Relaxed structures: NaLiAl2Se4

One point defect at a time was put into NaLiAl2Se4: Na vacancy; Al vacancy (site 1 of 2); F interstitial. The perfect cell has 32 atoms. Its lattice was held, and the atoms relaxed.

A neutral Na vacancy in NaLiAl2Se4 (C2221), 32-atom cell, relaxed in PBEsol:
{"group": "C2", "cell": {"a": 20.48, "b": 9.609, "c": 9.136, "beta": 116.49}, "sites": [["Al", "2a", 0, 0.6977, 0], ["Al", "2b", 0, 0.1738, 0.5], ["Al", "4c", 0.1241, 0.0078, 0.2872], ["Al", "4c", 0.1272, 0.4989, 0.8166], ["Al", "4c", 0.247, 0.3133, 0.2519], ["Li", "4c", 0.1188, 0.049, 0.9235], ["Li", "4c", 0.1214, 0.4623, 0.4378], ["Na", "2b", 0, 0.7685, 0.5], ["Na", "4c", 0.2449, 0.6993, 0.2905], ["Se", "4c", 0.0079, 0.5441, 0.7986], ["Se", "4c", 0.0147, 0.0086, 0.3197], ["Se", "4c", 0.1098, 0.8278, 0.092], ["Se", "4c", 0.1123, 0.2926, 0.6515], ["Se", "4c", 0.1273, 0.2208, 0.1538], ["Se", "4c", 0.1458, 0.6722, 0.6476], ["Se", "4c", 0.2408, 0.9508, 0.5135], ["Se", "4c", 0.2431, 0.481, 0.0519]]}

A neutral Al vacancy (site 1 of 2) in NaLiAl2Se4 (C2221), 32-atom cell, relaxed in PBEsol:
31
Lattice="0 9.1364 0 -9.6092 0 0 4.8046 4.5682 9.1645" pbc="T T T"
Al -1.735 4.602 0.008
Na -7.36 4.443 0.155
Se -0.03 6.292 0.195
Na -2.98 1.446 0.342
Se -3.048 4.237 1.886
Se -7.951 9.202 1.909
Li -3.846 6.652 1.961
Li -0.292 1.635 2.249
Al 0.061 7.47 2.241
Se -2.075 8.736 2.451
Se -5.887 3.193 3.334
Se 0.67 6.306 4.252
Na -1.846 4.731 4.397
Na -6.852 9.337 4.49
Se -4.761 7.254 4.65
Al -3.199 9.067 4.552
Al 1.931 4.222 4.745
Se 0.151 2.612 4.751
Se -4.431 11.276 4.925
Se -1.953 9.209 6.532
Li 0.055 7.356 6.678
Al -4.92 6.17 6.82
Se -3.115 4.583 6.939
Se 2.697 4.787 6.913
Al -0.099 10.742 6.915
Se 1.802 9.284 7.132
Li -5.148 12.142 7.265
Se 4.557 7.264 8.947
Al -1.905 4.633 9.01
Se -0.812 6.702 9.015
Se -0.538 11.769 9.029

A neutral F interstitial in NaLiAl2Se4 (C2221), 32-atom cell, spin-polarized, relaxed in PBEsol:
33
Lattice="0 9.1364 0 -9.6092 0 0 4.8046 4.5682 9.1645" pbc="T T T"
Al -6.792 0.095 0.025
Na -7.449 4.42 0.045
Na -3.24 8.509 0.103
Se -5.083 1.778 0.204
Al -2.095 5.079 0.307
Se -0.046 6.379 0.334
F -3.097 6.369 1.002
Li -4.578 6.117 2.099
Se -7.973 9.478 2.054
Li -0.441 1.998 2.229
Se -2.574 3.639 2.188
Al 0.056 7.701 2.336
Al -4.787 2.704 2.419
Se -1.915 9.056 2.549
Se -6.469 4.396 2.679
Se 0.564 6.638 4.445
Al 1.785 4.55 4.649
Na -1.939 5.118 4.591
Se -4.487 7.042 4.606
Na -6.84 8.83 4.61
Al -3.12 9.023 4.593
Se -4.685 10.829 4.579
Se 0.081 2.859 4.787
Se -1.749 8.974 6.519
Se 2.807 4.75 6.79
Al -4.903 6.248 6.856
Al -0.212 10.811 6.852
Li 0.323 7.449 7.006
Li -4.96 12.015 7.003
Se -3.114 4.698 7.12
Se 1.804 9.564 7.254
Se 4.425 7.648 8.77
Se -0.978 11.64 8.993
